Crystal record: Eu3MnTa2O9 (P-3m1)

The starting structure is that of Sr3ZnTa2O9 (P-3m1), with Sr replaced by Eu, and Zn replaced by Mn.

VASP relaxed the atoms and the lattice in PBE+U, with PBE PAW potentials (O, Mn_pv, Eu, Ta_pv), a 520 eV cutoff, Gaussian smearing of 0.05 eV, U = 3.9 eV on Mn d, U = 6 eV on Eu f and 5×5×3 k-points along the computed cell's own vectors. The spins are collinear and spin–orbit coupling is left out, so no moment has an orbital part. An atom's moment is the part within a sphere round it, so the atoms' moments needn't add up to the cell's. In a test, such moments on V to Ni lay typically 0.2 to 0.4 μB from measured ordered moments. In a test, a search of spin orders like the one below ended with antiparallel spins for three in four known antiferromagnets, and with parallel ones for seven in eight ferromagnets.

Computing times, on virtual CPUs of a shared Intel Xeon server
Method | k-points | Work | Runs | Total CPU time
PBE+U (VASP) | 5×5×3 | 1 cell of 15 atoms, relaxed | 7 | 67 min
A total includes any relaxation, mostly from another method's geometry, and further runs for band edges, spin states, other properties or references, whose cells and meshes can differ.

A machine-learned potential finds that the relaxed structure, once disturbed, distorts and gains about 34 meV per atom or more. The PBE+U formation energy is against the pure elements, each relaxed by the same method but with no U on Mn. It includes the fitted corrections of Wang et al. (2021) that the Materials Project uses: −0.687 eV for each O and −1.668 eV for each Mn. In a test on known compounds, such values lay typically 0.05 eV per atom from measured enthalpies, and over 0.18 in one case of ten. It doesn't show whether the crystal is stable against other compounds.

The crystal is trigonal (P-3m1). Its 15-atom cell in JSON:
{"lattice_angstrom": [[5.7689, 0.0, 0.0], [-2.8845, 4.996, 0.0], [0.0, 0.0, 7.1117]], "species": ["O", "O", "O", "O", "O", "O", "O", "O", "O", "Mn", "Eu", "Eu", "Eu", "Ta", "Ta"], "fractional": [[0.5, 0.0, 0.0], [0.5, 0.5, 0.0], [0.0, 0.5, 0.0], [0.8282, 0.6564, 0.6779], [0.8282, 0.1718, 0.6779], [0.3436, 0.1718, 0.6779], [0.1718, 0.3436, 0.3221], [0.1718, 0.8282, 0.3221], [0.6564, 0.8282, 0.3221], [0.0, 0.0, 0.5], [0.0, 0.0, 0.0], [0.6667, 0.3333, 0.3394], [0.3333, 0.6667, 0.6606], [0.6667, 0.3333, 0.8266], [0.3333, 0.6667, 0.1734]]}

Spin moments in μB, in the same order of atoms:
PBE+U: −0.02 −0.02 −0.02 −0.04 −0.04 −0.04 −0.04 −0.04 −0.04 −4.57 6.73 6.74 6.74 −0.04 −0.04

Property | Method and value
Net spin moment of the 15-atom cell | PBE+U gives 16.00 μB
Formation energy | PBE+U gives −3.243 eV/atom
Volume | PBE+U gives 13.66 Å³ per atom

In PBE+U the state given has antiparallel spins that don't cancel, and a gap at the computed k-points. Its spins started with sizes of 5 μB on Mn and 7 μB on Eu. The crystal was first relaxed from a start with parallel spins, and two other patterns of signs were then tried at that geometry. The lower lay 7 meV per atom of Eu or Mn below the first state, so it was relaxed in its turn and is the one given. The first had parallel spins, with a net moment of 26.00 μB for this cell. So small a difference leaves the true order open. The relaxation kept the symmetry of the atoms and their starting spins. Any distortions of under 0.02 Å were then averaged out.